Relaxed structures: BiTiO3

Hydrostatic pressure was applied to BiTiO3. The atoms and the lattice relaxed at each pressure.

BiTiO3 (Pm-3m), unstable to distortion according to a learned potential, relaxed in SCAN (VASP):
{"group": "Pm-3m", "cell": {"a": 3.934}, "sites": [["Bi", "1a", 0, 0, 0], ["O", "3c", 0, 0.5, 0.5], ["Ti", "1b", 0.5, 0.5, 0.5]]}

BiTiO3 (Pm-3m), unstable to distortion according to a learned potential, relaxed in PBE (CP2K):
{"group": "Pm-3m", "cell": {"a": 3.979}, "sites": [["Bi", "1a", 0, 0, 0], ["O", "3c", 0, 0.5, 0.5], ["Ti", "1b", 0.5, 0.5, 0.5]]}

BiTiO3 (Pm-3m), at 2 GPa, relaxed in r2SCAN (VASP):
{"group": "Pm-3m", "cell": {"a": 3.93}, "sites": [["Bi", "1a", 0, 0, 0], ["O", "3c", 0, 0.5, 0.5], ["Ti", "1b", 0.5, 0.5, 0.5]]}

BiTiO3 (Pm-3m), at 4 GPa, relaxed in r2SCAN (VASP):
{"group": "Pm-3m", "cell": {"a": 3.917}, "sites": [["Bi", "1a", 0, 0, 0], ["O", "3c", 0, 0.5, 0.5], ["Ti", "1b", 0.5, 0.5, 0.5]]}

BiTiO3 (Pm-3m), at 8 GPa, relaxed in r2SCAN (VASP):
{"group": "Pm-3m", "cell": {"a": 3.893}, "sites": [["Bi", "1a", 0, 0, 0], ["O", "3c", 0, 0.5, 0.5], ["Ti", "1b", 0.5, 0.5, 0.5]]}

BiTiO3 (Pm-3m), at 8 GPa, relaxed in PBEsol (GPAW):
{"group": "Pm-3m", "cell": {"a": 3.876}, "sites": [["Bi", "1a", 0, 0, 0], ["O", "3c", 0, 0.5, 0.5], ["Ti", "1b", 0.5, 0.5, 0.5]]}

BiTiO3 (Pm-3m), at 8 GPa, relaxed in SCAN (VASP):
{"group": "Pm-3m", "cell": {"a": 3.887}, "sites": [["Bi", "1a", 0, 0, 0], ["O", "3c", 0, 0.5, 0.5], ["Ti", "1b", 0.5, 0.5, 0.5]]}

BiTiO3 (Pm-3m), at 8 GPa, relaxed in PBE (CP2K):
{"group": "Pm-3m", "cell": {"a": 3.924}, "sites": [["Bi", "1a", 0, 0, 0], ["O", "3c", 0, 0.5, 0.5], ["Ti", "1b", 0.5, 0.5, 0.5]]}
